Relaxed structures: Mg3Y3PtPd2

Films of Mg3Y3PtPd2 with (10-10) faces were cut to different thicknesses. Each has the bulk's composition, and bare surfaces. Indices refer to the conventional cell of the ordered crystal (P-62m). The in-plane lattice was held at the bulk's, and all atoms relaxed.

Mg3Y3PtPd2 (P-62m), relaxed in PBEsol:
{"group": "P-62m", "cell": {"a": 7.303, "c": 4.091}, "sites": [["Mg", "3g", 0, 0.755, 0.5], ["Pd", "2d", "1/3", "2/3", 0.5], ["Pt", "1a", 0, 0, 0], ["Y", "3f", 0, 0.4071, 0]]}

The (10-10) surface of Mg3Y3PtPd2 (P-62m), 6.3 Å film, relaxed in r2SCAN:
9
Lattice="7.3618 0 0 0 4.1328 0 0 0 18.1509" pbc="T T F"
Y 2.003 0 6.656
Pd 0.087 2.066 7.111
Mg 4.644 2.066 7.445
Pt 3.65 0 9.075
Y 6.718 0 9.075
Mg 1.931 2.066 9.075
Mg 4.644 2.066 10.705
Pd 0.087 2.066 11.04
Y 2.003 0 11.495

The (10-10) surface of Mg3Y3PtPd2 (P-62m), 6.3 Å film, relaxed in PBEsol:
9
Lattice="7.3029 0 0 0 4.0905 0 0 0 18.1509" pbc="T T F"
Y 1.98 0 6.675
Pd 0.086 2.045 7.124
Mg 4.618 2.045 7.43
Pt 3.623 0 9.075
Y 6.661 0 9.075
Mg 1.908 2.045 9.075
Mg 4.618 2.045 10.721
Pd 0.086 2.045 11.027
Y 1.98 0 11.476

The (10-10) surface of Mg3Y3PtPd2 (P-62m), 12.6 Å film, relaxed in r2SCAN:
18
Lattice="7.3618 0 0 0 4.1328 0 0 0 24.4755" pbc="T T F"
Y 1.972 0 6.622
Pd 0.086 2.066 7.136
Mg 4.656 2.066 7.378
Pt 3.67 0 8.928
Y 6.712 0 9.088
Mg 1.918 2.066 9.094
Mg 4.586 2.066 10.549
Pd 7.354 2.066 11.231
Y 2.175 0 11.631
Y 5.856 0 12.845
Pd 3.673 2.066 13.245
Mg 0.905 2.066 13.927
Y 3.031 0 15.387
Mg 5.599 2.066 15.382
Pt 7.351 0 15.547
Mg 0.976 2.066 17.097
Pd 3.766 2.066 17.34
Y 5.653 0 17.854

The (10-10) surface of Mg3Y3PtPd2 (P-62m), 12.6 Å film, relaxed in PBEsol:
18
Lattice="7.3029 0 0 0 4.0905 0 0 0 24.4755" pbc="T T F"
Y 1.943 0 6.676
Pd 0.083 2.045 7.179
Mg 4.63 2.045 7.389
Pt 3.641 0 8.956
Y 6.655 0 9.114
Mg 1.89 2.045 9.134
Mg 4.557 2.045 10.572
Pd 7.3 2.045 11.238
Y 2.163 0 11.643
Y 5.815 0 12.833
Pd 3.648 2.045 13.237
Mg 0.906 2.045 13.903
Mg 5.542 2.045 15.341
Y 3.004 0 15.361
Pt 7.292 0 15.52
Mg 0.979 2.045 17.086
Pd 3.734 2.045 17.296
Y 5.595 0 17.799

The (10-10) surface of Mg3Y3PtPd2 (P-62m), 19.0 Å film, relaxed in r2SCAN:
27
Lattice="7.3618 0 0 0 4.1328 0 0 0 30.8001" pbc="T T F"
Y 1.958 0 6.59
Pd 0.076 2.066 7.106
Mg 4.648 2.066 7.341
Pt 3.655 0 8.898
Y 6.696 0 9.052
Mg 1.91 2.066 9.064
Mg 4.574 2.066 10.514
Pd 7.346 2.066 11.17
Y 2.184 0 11.607
Y 5.863 0 12.805
Pd 3.702 2.066 13.23
Mg 0.916 2.066 13.851
Pt 0.025 0 15.4
Y 3.032 0 15.4
Mg 5.588 2.066 15.4
Mg 0.916 2.066 16.949
Pd 3.702 2.066 17.57
Y 5.863 0 17.996
Y 2.184 0 19.193
Pd 7.346 2.066 19.631
Mg 4.574 2.066 20.286
Y 6.696 0 21.748
Mg 1.91 2.066 21.736
Pt 3.655 0 21.902
Mg 4.648 2.066 23.46
Pd 0.076 2.066 23.694
Y 1.958 0 24.21

The (10-10) surface of Mg3Y3PtPd2 (P-62m), 19.0 Å film, relaxed in PBEsol:
27
Lattice="7.3029 0 0 0 4.0905 0 0 0 30.8001" pbc="T T F"
Y 1.929 0 6.667
Pd 0.073 2.045 7.174
Mg 4.621 2.045 7.377
Pt 3.626 0 8.95
Y 6.64 0 9.102
Mg 1.88 2.045 9.128
Mg 4.544 2.045 10.565
Pd 7.288 2.045 11.206
Y 2.169 0 11.643
Y 5.821 0 12.825
Pd 3.678 2.045 13.251
Mg 0.919 2.045 13.851
Pt 0.025 0 15.4
Y 3.007 0 15.4
Mg 5.529 2.045 15.4
Mg 0.919 2.045 16.949
Pd 3.678 2.045 17.549
Y 5.821 0 17.975
Y 2.169 0 19.157
Pd 7.288 2.045 19.594
Mg 4.544 2.045 20.235
Y 6.64 0 21.698
Mg 1.88 2.045 21.672
Pt 3.626 0 21.851
Mg 4.621 2.045 23.423
Pd 0.073 2.045 23.626
Y 1.929 0 24.133
